Relaxed structures: CrPd2Au6

Films of CrPd2Au6 with (001) faces were cut to different thicknesses. Each has the bulk's composition, and bare surfaces. Indices refer to the conventional cell of the ordered crystal (C2/m). The in-plane lattice was held at the bulk's, and all atoms relaxed.

The (001) surface of CrPd2Au6 (C2/m), 6.1 Å film, spin-polarized, not the ground state, relaxed in r2SCAN:
9
Lattice="4.029 0 0 -2.0145 6.0764 0 0 0 17.0303" pbc="T T F"
Au 0 0.035 6.496
Au 0 4.017 6.496
Pd 2.015 2.026 6.582
Au 2.015 0.053 8.515
Cr 0 2.026 8.515
Au 2.015 4 8.515
Pd 2.015 2.026 10.449
Au 0 0.035 10.534
Au 0 4.017 10.534

The (001) surface of CrPd2Au6 (C2/m), 6.1 Å film, spin-polarized, not the ground state, relaxed in PBEsol:
9
Lattice="3.9681 0 0 -1.984 6.034 0 0 0 17.0303" pbc="T T F"
Au 0 0.035 6.516
Au 0 3.989 6.516
Pd 1.984 2.012 6.618
Au 1.984 0.047 8.515
Cr 0 2.012 8.515
Au 1.984 3.978 8.515
Pd 1.984 2.012 10.412
Au 0 0.035 10.515
Au 0 3.989 10.515

The (001) surface of CrPd2Au6 (C2/m), 12.1 Å film, spin-polarized, not the ground state, relaxed in r2SCAN:
18
Lattice="4.029 0 0 -2.0145 6.0764 0 0 0 23.0868" pbc="T T F"
Au 0 0.035 6.471
Pd 2.015 2.025 6.54
Au 0 4.024 6.464
Au 2.015 0.067 8.494
Cr 0 2.031 8.461
Au 2.015 3.986 8.48
Au 0 0.024 10.518
Pd 2.015 2.035 10.51
Au 0 4.012 10.517
Au 0 2.067 12.57
Pd 2.015 4.044 12.576
Au 0 6.054 12.568
Au 2.015 2.093 14.606
Cr 0 4.048 14.626
Au 2.015 6.012 14.592
Pd 2.015 4.054 16.547
Au 0 2.055 16.623
Au 0 6.044 16.616

The (001) surface of CrPd2Au6 (C2/m), 12.1 Å film, spin-polarized, not the ground state, relaxed in PBEsol:
18
Lattice="3.9681 0 0 -1.984 6.034 0 0 0 23.0868" pbc="T T F"
Au 0 0.029 6.525
Au 0 3.994 6.516
Pd 1.984 2.008 6.61
Au 1.984 0.059 8.528
Cr 0 2.015 8.486
Au 1.984 3.963 8.513
Au 0 0.026 10.528
Pd 1.984 2.022 10.505
Au 0 3.983 10.525
Au 0 2.054 12.561
Pd 1.984 4.014 12.582
Au 0 6.01 12.559
Au 1.984 2.073 14.574
Cr 0 4.021 14.601
Au 1.984 5.977 14.559
Pd 1.984 4.029 16.477
Au 0 2.042 16.571
Au 0 6.008 16.561

The (001) surface of CrPd2Au6 (C2/m), 18.2 Å film, spin-polarized, not the ground state, relaxed in r2SCAN:
27
Lattice="4.029 0 0 -2.0145 6.0764 0 0 0 29.1434" pbc="T T F"
Au 0 0.041 6.436
Au 0 4.027 6.434
Pd 2.015 2.029 6.5
Cr 0 2.031 8.428
Au 2.015 0.071 8.46
Au 2.015 3.986 8.45
Au 0 0.025 10.485
Pd 2.015 2.032 10.486
Au 0 4.01 10.48
Au 0 2.068 12.543
Pd 2.015 4.044 12.544
Au 0 6.055 12.536
Au 2.015 2.1 14.585
Cr 0 4.053 14.572
Au 2.015 6.005 14.558
Au 0 2.05 16.608
Pd 2.015 4.061 16.599
Au 0 6.037 16.6
Au 2.015 2.004 18.658
Au 0 4.095 18.663
Pd 2.015 6.073 18.658
Au 0 1.957 20.683
Au 2.015 4.119 20.693
Cr 0 6.074 20.715
Pd 0 0 22.643
Au 2.015 1.988 22.708
Au 0 4.078 22.71

The (001) surface of CrPd2Au6 (C2/m), 18.2 Å film, spin-polarized, not the ground state, relaxed in PBEsol:
27
Lattice="3.9681 0 0 -1.984 6.034 0 0 0 29.1434" pbc="T T F"
Au 0 0.032 6.528
Au 0 3.994 6.519
Pd 1.984 2.009 6.61
Au 1.984 0.062 8.528
Cr 0 2.015 8.488
Au 1.984 3.962 8.514
Au 0 0.025 10.528
Pd 1.984 2.022 10.51
Au 0 3.981 10.523
Au 0 2.051 12.567
Pd 1.984 4.012 12.582
Au 0 6.012 12.555
Au 1.984 2.081 14.587
Cr 0 4.024 14.572
Au 1.984 5.968 14.556
Au 0 2.036 16.588
Pd 1.984 4.036 16.561
Au 0 5.997 16.576
Au 1.984 1.989 18.616
Au 0 4.068 18.62
Pd 1.984 6.026 18.634
Au 0 1.953 20.615
Au 1.984 4.086 20.629
Cr 1.984 0 20.655
Pd 0 0.006 22.534
Au 1.984 1.983 22.615
Au 0 4.054 22.625
